Relaxed structures: Ti2NbAl3

One point defect at a time was put into Ti2NbAl3: Ti vacancy; Al-on-Nb antisite; Ti-on-Nb antisite. The perfect cell has 36 atoms. Its lattice was held, and the atoms relaxed.

A neutral Ti vacancy in Ti2NbAl3 (Cmmm), 36-atom cell, relaxed in r2SCAN:
{"group": "Amm2", "cell": {"a": 8.185, "b": 11.933, "c": 11.944}, "sites": [["Al", "4c", 0.2466, 0, 0.8325], ["Al", "4c", 0.2488, 0, 0.164], ["Al", "4c", 0.2513, 0, 0.5017], ["Al", "8f", 0.2488, 0.1668, 0.6658], ["Al", "8f", 0.2488, 0.1676, 0.001], ["Al", "8f", 0.249, 0.1663, 0.3337], ["Nb", "2a", 0, 0, 0.3339], ["Nb", "2b", 0.5, 0, 0.3316], ["Nb", "4d", 0, 0.1672, 0.8325], ["Nb", "4e", 0.5, 0.1666, 0.8327], ["Ti", "2a", 0, 0, 0.9982], ["Ti", "2b", 0.5, 0, 0.0002], ["Ti", "2b", 0.5, 0, 0.6675], ["Ti", "4d", 0, 0.1611, 0.5039], ["Ti", "4d", 0, 0.1675, 0.1654], ["Ti", "4e", 0.5, 0.165, 0.166], ["Ti", "4e", 0.5, 0.1657, 0.5013]]}

A neutral Ti vacancy in Ti2NbAl3 (Cmmm), 36-atom cell, relaxed in PBEsol:
{"group": "Amm2", "cell": {"a": 8.143, "b": 11.851, "c": 11.883}, "sites": [["Al", "4c", 0.2465, 0, 0.8323], ["Al", "4c", 0.2486, 0, 0.164], ["Al", "4c", 0.251, 0, 0.502], ["Al", "8f", 0.2485, 0.1665, 0.6657], ["Al", "8f", 0.2488, 0.1676, 0.001], ["Al", "8f", 0.249, 0.1664, 0.3337], ["Nb", "2a", 0, 0, 0.3339], ["Nb", "2b", 0.5, 0, 0.3314], ["Nb", "4d", 0, 0.1672, 0.8325], ["Nb", "4e", 0.5, 0.1666, 0.8326], ["Ti", "2a", 0, 0, 0.9982], ["Ti", "2b", 0.5, 0, 0.0003], ["Ti", "2b", 0.5, 0, 0.6677], ["Ti", "4d", 0, 0.1612, 0.5039], ["Ti", "4d", 0, 0.1673, 0.1654], ["Ti", "4e", 0.5, 0.1648, 0.1661], ["Ti", "4e", 0.5, 0.1657, 0.5012]]}

A neutral Al-on-Nb antisite in Ti2NbAl3 (Cmmm), 36-atom cell, relaxed in r2SCAN:
{"group": "Cmmm", "cell": {"a": 11.933, "b": 11.944, "c": 8.185}, "sites": [["Al", "2a", 0, 0, 0], ["Al", "4l", 0, 0.5, 0.2495], ["Al", "8n", 0, 0.167, 0.251], ["Al", "8o", 0.166, 0, 0.2509], ["Al", "16r", 0.1669, 0.3315, 0.2484], ["Nb", "2d", 0, 0, 0.5], ["Nb", "4g", 0.1648, 0.5, 0], ["Nb", "4h", 0.1647, 0.5, 0.5], ["Ti", "4i", 0, 0.3339, 0], ["Ti", "4j", 0, 0.3341, 0.5], ["Ti", "8p", 0.1624, 0.1627, 0], ["Ti", "8q", 0.1662, 0.1659, 0.5]]}

A neutral Al-on-Nb antisite in Ti2NbAl3 (Cmmm), 36-atom cell, relaxed in PBEsol:
{"group": "Cmmm", "cell": {"a": 11.851, "b": 11.883, "c": 8.143}, "sites": [["Al", "2a", 0, 0, 0], ["Al", "4l", 0, 0.5, 0.2494], ["Al", "8n", 0, 0.1673, 0.2513], ["Al", "8o", 0.1664, 0, 0.2512], ["Al", "16r", 0.1669, 0.3314, 0.2485], ["Nb", "2d", 0, 0, 0.5], ["Nb", "4g", 0.1646, 0.5, 0], ["Nb", "4h", 0.1644, 0.5, 0.5], ["Ti", "4i", 0, 0.334, 0], ["Ti", "4j", 0, 0.3343, 0.5], ["Ti", "8p", 0.1627, 0.1627, 0], ["Ti", "8q", 0.1664, 0.1657, 0.5]]}

A neutral Ti-on-Nb antisite in Ti2NbAl3 (Cmmm), 36-atom cell, relaxed in r2SCAN:
{"group": "Cmmm", "cell": {"a": 11.933, "b": 11.944, "c": 8.185}, "sites": [["Al", "4l", 0, 0.5, 0.2501], ["Al", "8n", 0, 0.1676, 0.2491], ["Al", "8o", 0.166, 0, 0.2489], ["Al", "16r", 0.1665, 0.3319, 0.25], ["Nb", "2d", 0, 0, 0.5], ["Nb", "4g", 0.1662, 0.5, 0], ["Nb", "4h", 0.1668, 0.5, 0.5], ["Ti", "2a", 0, 0, 0], ["Ti", "4i", 0, 0.3339, 0], ["Ti", "4j", 0, 0.3335, 0.5], ["Ti", "8p", 0.1669, 0.167, 0], ["Ti", "8q", 0.1665, 0.1666, 0.5]]}

A neutral Ti-on-Nb antisite in Ti2NbAl3 (Cmmm), 36-atom cell, relaxed in PBEsol:
{"group": "Cmmm", "cell": {"a": 11.851, "b": 11.883, "c": 8.143}, "sites": [["Al", "4l", 0, 0.5, 0.2501], ["Al", "8n", 0, 0.1676, 0.2491], ["Al", "8o", 0.166, 0, 0.2489], ["Al", "16r", 0.1666, 0.3319, 0.25], ["Nb", "2d", 0, 0, 0.5], ["Nb", "4g", 0.1662, 0.5, 0], ["Nb", "4h", 0.1667, 0.5, 0.5], ["Ti", "2a", 0, 0, 0], ["Ti", "4i", 0, 0.3339, 0], ["Ti", "4j", 0, 0.3334, 0.5], ["Ti", "8p", 0.1668, 0.1669, 0], ["Ti", "8q", 0.1666, 0.1665, 0.5]]}
